Relaxed structures: Al2PAs

Biaxial strain was applied to Al2PAs in the (0001) plane. Positive strain is tensile. The atoms and the rest of the lattice relaxed, so that the only stress is the imposed one.

Al2PAs (P3m1), +1% biaxial strain in the (0001) plane, relaxed in PBE (VASP):
{"group": "P3m1", "cell": {"a": 4.003, "c": 6.484}, "sites": [["Al", "1a", 0, 0, 0.5075], ["Al", "1c", "2/3", "1/3", 0.9913], ["As", "1c", "2/3", "1/3", 0.3751], ["P", "1a", 0, 0, 0.877]]}

Al2PAs (P3m1), +2% biaxial strain in the (0001) plane, relaxed in PBE (VASP):
{"group": "P3m1", "cell": {"a": 4.043, "c": 6.455}, "sites": [["Al", "1a", 0, 0, 0.5065], ["Al", "1c", "2/3", "1/3", 0.9904], ["As", "1c", "2/3", "1/3", 0.3762], ["P", "1a", 0, 0, 0.8779]]}

Al2PAs (P3m1), +3% biaxial strain in the (0001) plane, relaxed in PBE (VASP):
{"group": "P3m1", "cell": {"a": 4.082, "c": 6.429}, "sites": [["Al", "1a", 0, 0, 0.5056], ["Al", "1c", "2/3", "1/3", 0.9895], ["As", "1c", "2/3", "1/3", 0.3773], ["P", "1a", 0, 0, 0.8787]]}

Al2PAs (P3m1), +3% biaxial strain in the (0001) plane, other dimensions held, relaxed in PBE (VASP):
{"group": "P3m1", "cell": {"a": 4.082, "c": 6.513}, "sites": [["Al", "1a", 0, 0, 0.5065], ["Al", "1c", "2/3", "1/3", 0.9906], ["As", "1c", "2/3", "1/3", 0.3764], ["P", "1a", 0, 0, 0.8775]]}
